Relaxed structures: TiSnSe4

One point defect at a time was put into TiSnSe4: Se vacancy (site 2 of 4); Se vacancy (site 3 of 4); Ti interstitial. The perfect cell has 24 atoms. Its lattice was held, and the atoms relaxed.

A neutral Se vacancy (site 2 of 4) in TiSnSe4 (P3m1), 24-atom cell, relaxed in rVV10:
{"group": "P3m1", "cell": {"a": 7.538, "c": 12.286}, "sites": [["Se", "1b", "1/3", "2/3", 0.008], ["Se", "1b", "1/3", "2/3", 0.4951], ["Se", "1c", "2/3", "1/3", 0.2583], ["Se", "3d", 0.1651, 0.3301, 0.2556], ["Se", "3d", 0.3369, 0.1684, 0.495], ["Se", "3d", 0.3384, 0.1692, 0.0119], ["Se", "3d", 0.5021, 0.0042, 0.7353], ["Sn", "1c", "2/3", "1/3", 0.8727], ["Sn", "3d", 0.168, 0.336, 0.8764], ["Ti", "1a", 0, 0, 0.3946], ["Ti", "3d", 0.01, 0.505, 0.3689]]}

A neutral Se vacancy (site 3 of 4) in TiSnSe4 (P3m1), 24-atom cell, relaxed in rVV10:
{"group": "P3m1", "cell": {"a": 7.538, "c": 12.286}, "sites": [["Se", "1a", 0, 0, 0.4932], ["Se", "1b", "1/3", "2/3", 0.2566], ["Se", "1c", "2/3", "1/3", 0.744], ["Se", "3d", 0.0021, 0.501, 0.017], ["Se", "3d", 0.0022, 0.5011, 0.4913], ["Se", "3d", 0.1699, 0.3398, 0.7401], ["Se", "3d", 0.3343, 0.1672, 0.2516], ["Sn", "1b", "1/3", "2/3", 0.8807], ["Sn", "3d", 0.3356, 0.1678, 0.8749], ["Ti", "1c", "2/3", "1/3", 0.387], ["Ti", "3d", 0.1624, 0.3248, 0.3673]]}

A neutral Ti interstitial in TiSnSe4 (P3m1), 24-atom cell, spin-polarized, relaxed in rVV10:
{"group": "P3m1", "cell": {"a": 7.538, "c": 12.286}, "sites": [["Se", "1a", 0, 0, 0.2549], ["Se", "1b", "1/3", "2/3", 0.734], ["Se", "1c", "2/3", "1/3", 0.0012], ["Se", "1c", "2/3", "1/3", 0.4953], ["Se", "3d", 0.0004, 0.5002, 0.2545], ["Se", "3d", 0.169, 0.3381, 0.4971], ["Se", "3d", 0.1706, 0.3413, 0.0174], ["Se", "3d", 0.3191, 0.1596, 0.7387], ["Sn", "1a", 0, 0, 0.8943], ["Sn", "3d", 0.0109, 0.5055, 0.8754], ["Ti", "1a", 0, 0, 0.5971], ["Ti", "1b", "1/3", "2/3", 0.3716], ["Ti", "3d", 0.3351, 0.1675, 0.3733]]}
